Relaxed structures: TlIn4I5

One point defect at a time was put into TlIn4I5: In vacancy (site 2 of 2); In interstitial; Tl interstitial. The perfect cell has 30 atoms. Its lattice was held, and the atoms relaxed.

TlIn4I5 (C2/m), relaxed in PBEsol:
{"group": "C2/m", "cell": {"a": 8.35, "b": 4.821, "c": 19.889, "beta": 98.12}, "sites": [["I", "2d", 0, 0.5, 0.5], ["I", "4i", 0.1004, 0, 0.3012], ["I", "4i", 0.2008, 0.5, 0.1023], ["In", "4i", 0.0994, 0.5, 0.7983], ["In", "4i", 0.1998, 0, 0.5994], ["Tl", "2a", 0, 0, 0]]}

A neutral In vacancy (site 2 of 2) in TlIn4I5 (C2/m), 30-atom cell, relaxed in PBEsol:
29
Lattice="0 -8.3503 0.0056 7.2309 -4.1751 0.0028 -2.4103 1.3786 19.6891" pbc="T T T"
Tl 4.84 -8.274 0.131
Tl 2.474 -4.211 0.119
Tl 7.175 -4.228 0.13
I 4.821 -11.036 2.064
I 2.331 -7.006 2.061
I 0.121 -2.854 2.117
In 2.441 -9.727 4.001
In 0.006 -5.605 3.999
I 2.332 -4.132 5.949
I 0.049 -8.361 5.953
I 4.853 -8.401 5.955
In 2.463 -6.937 7.784
In 4.824 -2.85 7.782
In -0.062 -2.752 7.795
I -0.008 -5.572 9.78
I 2.405 -1.395 9.778
I 4.812 -5.57 9.892
In 2.381 -4.168 11.745
In 4.809 -8.379 11.759
In 0.013 -8.339 11.759
I 2.415 -6.931 13.724
I -0.001 -2.793 13.715
I 4.79 -2.815 13.72
In 2.401 -9.718 15.745
In -0.036 -5.587 15.742
In 4.848 -5.593 15.745
I 2.408 -4.185 17.579
I 4.813 -8.371 17.718
I 0.003 -8.35 17.718
